Relaxed structures: Sc2InAlO6

In Sc2InAlO6, one Sc atom in 8 (site 1 of 2) was replaced by Ti or Hf. All runs used one cell of 40 atoms, in which the atoms and the lattice relaxed.

Ti substituting for Sc (site 1 of 2) in Sc2InAlO6 (R3), 1 in 8, spin-polarized, relaxed in PBEsol (VASP):
{"group": "R3", "cell": {"a": 10.454, "c": 13.966}, "sites": [["Al", "3a", 0, 0, 0.3493], ["Al", "9b", 0.0003, 0.4995, 0.3489], ["In", "3a", 0, 0, 0.8587], ["In", "9b", 0.1673, 0.8315, 0.1933], ["O", "9b", 0.0005, 0.681, 0.0806], ["O", "9b", 0.0011, 0.1816, 0.08], ["O", "9b", 0.0117, 0.1647, 0.7452], ["O", "9b", 0.0267, 0.8419, 0.5908], ["O", "9b", 0.027, 0.337, 0.5873], ["O", "9b", 0.1423, 0.1412, 0.255], ["O", "9b", 0.1629, 0.6912, 0.5873], ["O", "9b", 0.168, 0.016, 0.4135], ["Sc", "3a", 0, 0, 0.1392], ["Sc", "9b", 0.0013, 0.5001, 0.1389], ["Sc", "9b", 0.1666, 0.833, 0.9796], ["Ti", "3a", 0, 0, 0.6517]]}

Hf substituting for Sc (site 1 of 2) in Sc2InAlO6 (R3), 1 in 8, spin-polarized, relaxed in PBEsol (VASP):
{"group": "R3", "cell": {"a": 10.524, "c": 14.081}, "sites": [["Al", "3a", 0, 0, 0.3494], ["Al", "9b", 0.1681, 0.8314, 0.682], ["Hf", "3a", 0, 0, 0.6568], ["In", "3a", 0, 0, 0.8819], ["In", "9b", 0.1672, 0.8327, 0.1922], ["O", "9b", 0, 0.8592, 0.2548], ["O", "9b", 0.0012, 0.6802, 0.0808], ["O", "9b", 0.0022, 0.1795, 0.0777], ["O", "9b", 0.0131, 0.171, 0.7426], ["O", "9b", 0.0248, 0.8435, 0.5876], ["O", "9b", 0.0281, 0.3392, 0.5856], ["O", "9b", 0.1496, 0.6913, 0.5882], ["O", "9b", 0.1674, 0.0147, 0.413], ["Sc", "3a", 0, 0, 0.14], ["Sc", "9b", 0.1664, 0.3339, 0.4725], ["Sc", "9b", 0.1689, 0.3378, 0.9801]]}
